Relaxed structures: SiGe

One point defect at a time was put into SiGe: Si vacancy; Ge-on-Si antisite; Ge vacancy. The perfect cell has 36 atoms. Its lattice was held, and the atoms relaxed.

SiGe (P3m1), relaxed in LDA (VASP):
{"group": "P3m1", "cell": {"a": 3.875, "c": 6.403}, "sites": [["Ge", "1b", "1/3", "2/3", 0.4996], ["Ge", "1c", "2/3", "1/3", 0.9995], ["Si", "1b", "1/3", "2/3", 0.1255], ["Si", "1c", "2/3", "1/3", 0.6254]]}

A neutral Si vacancy in SiGe (P3m1), 36-atom cell, spin-polarized, relaxed in LDA (VASP):
{"group": "R3m", "cell": {"a": 11.625, "c": 19.209}, "sites": [["Ge", "3a", 0, 0, 0.2777], ["Ge", "3a", 0, 0, 0.6112], ["Ge", "3a", 0, 0, 0.9602], ["Ge", "9b", 0.1025, 0.205, 0.107], ["Ge", "9b", 0.1104, 0.2209, 0.7789], ["Ge", "9b", 0.1107, 0.2214, 0.4448], ["Ge", "18c", 0.0006, 0.3338, 0.9439], ["Si", "3a", 0, 0, 0.402], ["Si", "3a", 0, 0, 0.7359], ["Si", "9b", 0.1081, 0.2163, 0.9056], ["Si", "9b", 0.1104, 0.2209, 0.2328], ["Si", "9b", 0.1111, 0.2221, 0.5692], ["Si", "18c", 0.0034, 0.3365, 0.7359]]}

A neutral Ge-on-Si antisite in SiGe (P3m1), 36-atom cell, relaxed in LDA (VASP):
{"group": "R3m", "cell": {"a": 11.625, "c": 19.209}, "sites": [["Ge", "3a", 0, 0, 0.069], ["Ge", "3a", 0, 0, 0.2778], ["Ge", "3a", 0, 0, 0.6113], ["Ge", "3a", 0, 0, 0.9424], ["Ge", "9b", 0.108, 0.554, 0.7787], ["Ge", "9b", 0.1108, 0.5554, 0.4444], ["Ge", "9b", 0.1111, 0.5555, 0.1113], ["Ge", "18c", 0.0002, 0.3335, 0.6114], ["Si", "3a", 0, 0, 0.4025], ["Si", "3a", 0, 0, 0.736], ["Si", "9b", 0.1105, 0.5553, 0.5689], ["Si", "9b", 0.1107, 0.5553, 0.9031], ["Si", "9b", 0.1111, 0.2222, 0.5693], ["Si", "18c", 0.0001, 0.3337, 0.0693]]}

A neutral Ge vacancy in SiGe (P3m1), 36-atom cell, spin-polarized, relaxed in LDA (VASP):
{"group": "R3m", "cell": {"a": 11.625, "c": 19.209}, "sites": [["Ge", "3a", 0, 0, 0.2772], ["Ge", "3a", 0, 0, 0.6115], ["Ge", "9b", 0.1087, 0.2174, 0.1079], ["Ge", "9b", 0.1099, 0.2197, 0.7823], ["Ge", "9b", 0.1109, 0.2217, 0.4446], ["Ge", "18c", 0.0005, 0.3284, 0.9443], ["Si", "3a", 0, 0, 0.054], ["Si", "3a", 0, 0, 0.402], ["Si", "3a", 0, 0, 0.7358], ["Si", "9b", 0.0967, 0.1934, 0.9086], ["Si", "9b", 0.1102, 0.2205, 0.2338], ["Si", "9b", 0.1108, 0.5554, 0.2361], ["Si", "18c", 0.0003, 0.3319, 0.7365]]}
